Relaxed structures: HfRh4NiZn2

One point defect at a time was put into HfRh4NiZn2: Zn vacancy (site 2 of 2); Zn-on-Rh antisite; Ni-on-Hf antisite. The perfect cell has 32 atoms. Its lattice was held, and the atoms relaxed.

HfRh4NiZn2 (P4/mmm), spin-polarized, relaxed in r2SCAN:
{"group": "P4/mmm", "cell": {"a": 4.289, "c": 6.079}, "sites": [["Hf", "1a", 0, 0, 0], ["Ni", "1d", 0.5, 0.5, 0.5], ["Rh", "4i", 0, 0.5, 0.2639], ["Zn", "1b", 0, 0, 0.5], ["Zn", "1c", 0.5, 0.5, 0]]}

A neutral Zn vacancy (site 2 of 2) in HfRh4NiZn2 (P4/mmm), 32-atom cell, spin-polarized, relaxed in r2SCAN:
{"group": "I4/mmm", "cell": {"a": 8.578, "c": 12.158}, "sites": [["Hf", "8h", 0.2461, 0.2461, 0], ["Ni", "4d", 0, 0.5, 0.25], ["Ni", "4e", 0, 0, 0.2495], ["Rh", "16n", 0, 0.249, 0.1327], ["Rh", "16n", 0, 0.2497, 0.3692], ["Zn", "2b", 0, 0, 0.5], ["Zn", "4c", 0, 0.5, 0], ["Zn", "8f", 0.25, 0.25, 0.25]]}

A neutral Zn vacancy (site 2 of 2) in HfRh4NiZn2 (P4/mmm), 32-atom cell, spin-polarized, relaxed in PBEsol:
{"group": "I4/mmm", "cell": {"a": 8.545, "c": 12.064}, "sites": [["Hf", "8h", 0.2466, 0.2466, 0.5], ["Ni", "4d", 0, 0.5, 0.25], ["Ni", "4e", 0, 0, 0.2502], ["Rh", "16n", 0, 0.2482, 0.3674], ["Rh", "16n", 0, 0.2499, 0.1317], ["Zn", "2a", 0, 0, 0], ["Zn", "4c", 0, 0.5, 0], ["Zn", "8f", 0.25, 0.25, 0.25]]}

A neutral Zn-on-Rh antisite in HfRh4NiZn2 (P4/mmm), 32-atom cell, spin-polarized, relaxed in r2SCAN:
32
Lattice="-4.2892 -4.2892 -6.0792 4.2892 4.2892 -6.0792 4.2892 -4.2892 6.0792" pbc="T T T"
Zn 0 -0.035 -9.102
Ni 2.15 2.145 -9.109
Rh 0 -2.145 -7.672
Rh 2.146 -0.011 -7.685
Hf 0 -4.29 -6.076
Zn 2.146 -2.145 -6.097
Hf 0 0.001 -6.076
Zn 2.148 2.145 -6.083
Rh -2.173 -4.259 -4.481
Rh 2.173 -4.259 -4.481
Rh 0 -2.145 -4.477
Rh 2.173 -0.03 -4.481
Rh 4.289 2.145 -4.481
Zn 4.289 -2.145 -4.303
Zn 0 -4.291 -3.053
Ni 2.139 -2.145 -3.03
Zn 4.289 0.035 -3.022
Rh 0 -6.434 -1.609
Rh 2.143 -4.3 -1.606
Rh 0 -2.145 -1.61
Rh 4.289 -2.145 -1.605
Rh 2.143 0.011 -1.606
Rh 6.435 0.011 -1.606
Zn 2.144 -6.434 -0.018
Hf 0 -4.258 -0.034
Zn 2.142 -2.145 -0.003
Hf 0 -0.031 -0.034
Rh 2.116 -4.319 1.598
Rh 4.289 -2.145 1.588
Zn 4.289 -4.287 3.026
Ni 2.146 -2.145 3.021
Ni 6.432 -2.145 3.021

A neutral Zn-on-Rh antisite in HfRh4NiZn2 (P4/mmm), 32-atom cell, spin-polarized, relaxed in PBEsol:
32
Lattice="-4.2724 -4.2724 -6.0319 4.2724 4.2724 -6.0319 4.2724 -4.2724 6.0319" pbc="T T T"
Zn 0 -0.023 -9.033
Rh 0 -2.136 -7.628
Rh 2.138 -0.008 -7.634
Hf 0 -4.267 -6.03
Zn 2.139 -2.136 -6.043
Hf 0 -0.005 -6.03
Zn 2.143 2.136 -6.034
Rh -2.161 -4.25 -4.438
Rh 2.161 -4.25 -4.438
Rh 0 -2.136 -4.428
Rh 2.161 -0.022 -4.438
Rh 4.272 2.136 -4.432
Zn 4.272 -2.136 -4.278
Zn 0 -4.281 -3.029
Ni 2.147 -2.136 -3.011
Ni 6.397 -2.136 -3.011
Zn 4.272 0.023 -3.002
Rh 0 -6.409 -1.598
Rh 2.134 -4.28 -1.602
Rh 0 -2.136 -1.616
Rh 4.272 -2.136 -1.587
Rh 2.134 0.008 -1.602
Rh 6.411 0.008 -1.602
Zn 2.133 -6.409 -0.012
Hf 0 -4.236 -0.032
Zn 2.129 -2.136 -0.002
Hf 0 -0.037 -0.032
Rh 2.112 -4.294 1.594
Rh 4.272 -2.136 1.579
Zn 4.272 -4.264 3.003
Ni 2.145 -2.136 2.999
Ni 6.399 -2.136 2.999

A neutral Ni-on-Hf antisite in HfRh4NiZn2 (P4/mmm), 32-atom cell, spin-polarized, relaxed in r2SCAN:
{"group": "I4/mmm", "cell": {"a": 8.578, "c": 12.158}, "sites": [["Hf", "2b", 0, 0, 0.5], ["Hf", "4c", 0, 0.5, 0], ["Ni", "2a", 0, 0, 0], ["Ni", "8f", 0.25, 0.25, 0.25], ["Rh", "16n", 0, 0.2441, 0.128], ["Rh", "16n", 0, 0.2497, 0.3678], ["Zn", "4d", 0, 0.5, 0.25], ["Zn", "4e", 0, 0, 0.2487], ["Zn", "8h", 0.2483, 0.2483, 0]]}

A neutral Ni-on-Hf antisite in HfRh4NiZn2 (P4/mmm), 32-atom cell, spin-polarized, relaxed in PBEsol:
{"group": "I4/mmm", "cell": {"a": 8.545, "c": 12.064}, "sites": [["Hf", "2b", 0, 0, 0.5], ["Hf", "4c", 0, 0.5, 0], ["Ni", "2a", 0, 0, 0], ["Ni", "8f", 0.25, 0.25, 0.25], ["Rh", "16n", 0, 0.2429, 0.1285], ["Rh", "16n", 0, 0.2497, 0.3673], ["Zn", "4d", 0, 0.5, 0.25], ["Zn", "4e", 0, 0, 0.2493], ["Zn", "8h", 0.2484, 0.2484, 0]]}
